Relaxed structures: InGa2PAs2

In InGa2PAs2, every P atom was replaced by N or Sb. Each began in the structure of InGa2PAs2, and the atoms and the lattice relaxed within its symmetry.

InGa2PAs2 (P3m1), relaxed in PBE (our DFT code):
{"group": "P3m1", "cell": {"a": 4.107, "c": 10.125}, "sites": [["As", "1b", "1/3", "2/3", 0.7621], ["As", "1c", "2/3", "1/3", 0.0864], ["Ga", "1b", "1/3", "2/3", 0.0065], ["Ga", "1c", "2/3", "1/3", 0.3325], ["In", "1a", 0, 0, 0.6585], ["P", "1a", 0, 0, 0.4039]]}

InGa2PAs2 (P3m1), relaxed in optB88-vdW (VASP):
{"group": "P3m1", "cell": {"a": 4.102, "c": 10.12}, "sites": [["As", "1b", "1/3", "2/3", 0.7623], ["As", "1c", "2/3", "1/3", 0.0865], ["Ga", "1b", "1/3", "2/3", 0.0065], ["Ga", "1c", "2/3", "1/3", 0.3325], ["In", "1a", 0, 0, 0.6584], ["P", "1a", 0, 0, 0.4038]]}

InGa2PAs2 (P3m1), relaxed in LDA (SIESTA):
{"group": "P3m1", "cell": {"a": 4.029, "c": 9.932}, "sites": [["As", "1b", "1/3", "2/3", 0.7623], ["As", "1c", "2/3", "1/3", 0.0864], ["Ga", "1b", "1/3", "2/3", 0.0067], ["Ga", "1c", "2/3", "1/3", 0.3325], ["In", "1a", 0, 0, 0.6585], ["P", "1a", 0, 0, 0.4037]]}

InGa2NAs2 (P3m1), unstable to distortion according to a learned potential, relaxed in PBE (our DFT code):
{"group": "P3m1", "cell": {"a": 3.892, "c": 9.775}, "sites": [["As", "1b", "1/3", "2/3", 0.7558], ["As", "1c", "2/3", "1/3", 0.0996], ["Ga", "1b", "1/3", "2/3", 0.0077], ["Ga", "1c", "2/3", "1/3", 0.3556], ["In", "1a", 0, 0, 0.6265], ["N", "1a", 0, 0, 0.4048]]}

InGa2NAs2 (P3m1), unstable to distortion according to a learned potential, relaxed in r2SCAN (our DFT code):
{"group": "P3m1", "cell": {"a": 3.845, "c": 9.633}, "sites": [["As", "1b", "1/3", "2/3", 0.7562], ["As", "1c", "2/3", "1/3", 0.0996], ["Ga", "1b", "1/3", "2/3", 0.0078], ["Ga", "1c", "2/3", "1/3", 0.3545], ["In", "1a", 0, 0, 0.6276], ["N", "1a", 0, 0, 0.4043]]}

InGa2SbAs2 (P3m1), relaxed in PBE (our DFT code):
{"group": "P3m1", "cell": {"a": 4.282, "c": 10.489}, "sites": [["As", "1b", "1/3", "2/3", 0.7685], ["As", "1c", "2/3", "1/3", 0.0774], ["Ga", "1b", "1/3", "2/3", 0.0059], ["Ga", "1c", "2/3", "1/3", 0.3146], ["In", "1a", 0, 0, 0.6781], ["Sb", "1a", 0, 0, 0.4054]]}

InGa2SbAs2 (P3m1), relaxed in optB88-vdW (VASP):
{"group": "P3m1", "cell": {"a": 4.277, "c": 10.475}, "sites": [["As", "1b", "1/3", "2/3", 0.7686], ["As", "1c", "2/3", "1/3", 0.0772], ["Ga", "1b", "1/3", "2/3", 0.0062], ["Ga", "1c", "2/3", "1/3", 0.3146], ["In", "1a", 0, 0, 0.6779], ["Sb", "1a", 0, 0, 0.4055]]}

InGa2SbAs2 (P3m1), relaxed in r2SCAN (our DFT code):
{"group": "P3m1", "cell": {"a": 4.225, "c": 10.359}, "sites": [["As", "1b", "1/3", "2/3", 0.769], ["As", "1c", "2/3", "1/3", 0.0774], ["Ga", "1b", "1/3", "2/3", 0.0059], ["Ga", "1c", "2/3", "1/3", 0.3143], ["In", "1a", 0, 0, 0.6781], ["Sb", "1a", 0, 0, 0.4053]]}

InGa2SbAs2 (P3m1), relaxed in LDA (SIESTA):
{"group": "P3m1", "cell": {"a": 4.191, "c": 10.267}, "sites": [["As", "1b", "1/3", "2/3", 0.7683], ["As", "1c", "2/3", "1/3", 0.0772], ["Ga", "1b", "1/3", "2/3", 0.0063], ["Ga", "1c", "2/3", "1/3", 0.315], ["In", "1a", 0, 0, 0.6775], ["Sb", "1a", 0, 0, 0.4057]]}
